Computed properties of MgZn4CdSe6 (C2)

This crystal was built from MgZn5O6 (C2; itself made from ZnO by substitution) by replacing 20% of the Zn by Cd in an ordered pattern, then replacing O by Se.

Method
VASP relaxed the cell in PBEsol, with PBE PAW potentials (Mg, Zn, Se, Cd), a 520 eV cutoff, Gaussian smearing of 0.02 eV. That geometry also served for the hybrid PBE0@PBE (GPAW). A copy was also relaxed with the machine-learned potential MACE-MPA-0.

Computing times, on virtual CPUs of a shared server
Method | k-points | One run
PBEsol (VASP) | 5×5×3 | not given
PBE0@PBE (GPAW) | 3×3×2 | 3.6 min on 6 CPUs
MACE-MPA-0 | n/a | under 1 s on 1 CPU
One run is the wall time to compute the 12-atom cell from scratch, at fixed geometry with those k-points, plus any analysis of its bands, orbitals and charges, which differs between methods.

Structure
The crystal is monoclinic (C2). Its primitive cell in extended XYZ format, in Å:
12
Lattice="6.4434 -2.8934 0.0087 6.4434 2.8934 0.0087 -2.5668 0 7.7008" pbc="T T T"
Se 8.48 -1.361 0.689
Se 1.84 -1.361 7.03
Se 4.527 1.302 5.742
Se 7.16 -1.4 4.525
Se 3.16 -1.4 3.193
Se 5.793 1.302 1.976
Mg 5.16 -2.882 3.859
Cd 6.443 -2.885 0.009
Zn 6.479 0.001 6.427
Zn 2.556 0.002 5.119
Zn 7.764 0.002 2.6
Zn 3.841 0.001 1.291

Properties
Property | Method and value
Band gap (eV) | PBEsol gives 1.23, PBE0@PBE gives 3.03
Formation energy (eV/atom) | PBEsol gives −0.731, MACE-MPA-0 gives −0.790
Volume per atom (Å³) | PBEsol gives 23.94, MACE-MPA-0 gives 25.27
Bulk modulus (GPa) | MACE-MPA-0 gives 51
Harmonic-mean electron mass (m_e) | PBEsol gives 0.102

In PBEsol the gap is direct; the valence edge is mainly Se p; the conduction edge is mainly Se s and Zn s.

Stability
At 0 K, MACE-MPA-0 finds no imaginary vibration at the zone centre.